Relaxed structures: MgZnSiO4

One point defect at a time was put into MgZnSiO4: Si vacancy; Si-on-Zn antisite. The perfect cell has 28 atoms. Its lattice was held, and the atoms relaxed.

A neutral Si-on-Zn antisite in MgZnSiO4 (Imma), 28-atom cell, relaxed in PBE (VASP):
28
Lattice="0 -5.7576 0 -5.8466 0 0 0 0 -8.1946" pbc="T T T"
O -4.292 -4.478 -8.019
O -1.586 -4.478 -8.019
Si -2.939 -1.567 -7.361
O -2.939 -2.832 -6.194
O -0.016 -0.111 -6.23
O -0.016 -2.926 -6.142
O -2.939 -0.424 -6.082
Mg -4.413 -4.473 -5.988
Mg -1.465 -4.473 -5.988
Si -0.016 -1.485 -5.348
Si -2.939 -1.773 -4.73
O -4.575 -1.398 -4.344
O -1.302 -1.398 -4.344
O -4.576 -4.505 -4.022
O -1.302 -4.505 -4.022
Zn -2.939 -3.677 -3.447
Si -0.016 -4.46 -3.035
Mg -4.352 -1.507 -2.155
Mg -1.526 -1.507 -2.155
O -0.016 -3.045 -2.112
O -0.016 -0.081 -2.076
O -2.939 -0.019 -1.827
O -2.939 -3.077 -1.596
Si -2.939 -4.505 -0.789
Zn -0.016 -0.087 -0.054
Zn -0.016 -3.039 -0.036
O -4.341 -1.555 -0.001
O -1.537 -1.555 -0.001
